Relaxed structures: Li2MgY3S6

Shear strain was applied to Li2MgY3S6 between [001] and [010]. The strain is the decrease of the right angle between them, in hundredths of a radian. Indices refer to the conventional cell of the ordered crystal (C2/m). On the hexagonal axes of the simpler crystal in which Li and Mg aren't told apart, [010] is of the type <11-20>. Only the atoms relaxed in the strained cells.

Li2MgY3S6 (C2/m), +0.75% shear strain between [001] and [010], relaxed in r2SCAN:
{"group": "P-1", "cell": {"a": 6.586, "b": 6.659, "c": 6.665, "alpha": 60.11, "beta": 70.36, "gamma": 80.69}, "sites": [["Li", "2i", 0, 0.3311, 0.3343], ["Mg", "1a", 0, 0, 0], ["S", "2i", 0.2397, 0.6712, 0.9203], ["S", "2i", 0.24, 0.327, 0.5923], ["S", "2i", 0.2414, 0.9991, 0.2474], ["Y", "1f", 0.5, 0, 0.5], ["Y", "2i", 0.4998, 0.6629, 0.1684]]}

Li2MgY3S6 (C2/m), +0.75% shear strain between [001] and [010], relaxed in PBEsol:
{"group": "P-1", "cell": {"a": 6.505, "b": 6.584, "c": 6.59, "alpha": 60.11, "beta": 70.33, "gamma": 80.68}, "sites": [["Li", "2i", 0, 0.3317, 0.3341], ["Mg", "1a", 0, 0, 0], ["S", "2i", 0.238, 0.6696, 0.9209], ["S", "2i", 0.2384, 0.3288, 0.5912], ["S", "2i", 0.2398, 0.9991, 0.2496], ["Y", "1f", 0.5, 0, 0.5], ["Y", "2i", 0.4999, 0.6634, 0.1682]]}

Li2MgY3S6 (C2/m), +1.5% shear strain between [001] and [010], relaxed in r2SCAN:
{"group": "P-1", "cell": {"a": 6.586, "b": 6.652, "c": 6.665, "alpha": 60.22, "beta": 70.36, "gamma": 81.06}, "sites": [["Li", "2i", 0, 0.3311, 0.3341], ["Mg", "1a", 0, 0, 0], ["S", "2i", 0.2395, 0.6703, 0.9208], ["S", "2i", 0.2402, 0.3262, 0.5928], ["S", "2i", 0.2414, 0.9982, 0.2479], ["Y", "1f", 0.5, 0, 0.5], ["Y", "2i", 0.4997, 0.6629, 0.1683]]}

Li2MgY3S6 (C2/m), +1.5% shear strain between [001] and [010], relaxed in PBEsol:
{"group": "P-1", "cell": {"a": 6.505, "b": 6.577, "c": 6.59, "alpha": 60.22, "beta": 70.33, "gamma": 81.05}, "sites": [["Li", "2i", 0, 0.3317, 0.334], ["Mg", "1a", 0, 0, 0], ["S", "2i", 0.2379, 0.6687, 0.9213], ["S", "2i", 0.2386, 0.3279, 0.5915], ["S", "2i", 0.2398, 0.9982, 0.2501], ["Y", "1f", 0.5, 0, 0.5], ["Y", "2i", 0.4998, 0.6634, 0.168]]}

Li2MgY3S6 (C2/m), +2.25% shear strain between [001] and [010], relaxed in r2SCAN:
{"group": "P-1", "cell": {"a": 6.586, "b": 6.644, "c": 6.665, "alpha": 60.33, "beta": 70.36, "gamma": 81.43}, "sites": [["Li", "2i", 0, 0.331, 0.334], ["Mg", "1a", 0, 0, 0], ["S", "2i", 0.2393, 0.6694, 0.9212], ["S", "2i", 0.2404, 0.3253, 0.5932], ["S", "2i", 0.2414, 0.9973, 0.2483], ["Y", "1f", 0.5, 0, 0.5], ["Y", "2i", 0.4995, 0.6629, 0.1682]]}

Li2MgY3S6 (C2/m), +2.25% shear strain between [001] and [010], relaxed in PBEsol:
{"group": "P-1", "cell": {"a": 6.505, "b": 6.57, "c": 6.59, "alpha": 60.33, "beta": 70.33, "gamma": 81.42}, "sites": [["Li", "2i", 0, 0.3316, 0.334], ["Mg", "1a", 0, 0, 0], ["S", "2i", 0.2377, 0.6679, 0.9217], ["S", "2i", 0.2389, 0.3271, 0.5919], ["S", "2i", 0.2399, 0.9972, 0.2505], ["Y", "1f", 0.5, 0, 0.5], ["Y", "2i", 0.4997, 0.6634, 0.1679]]}
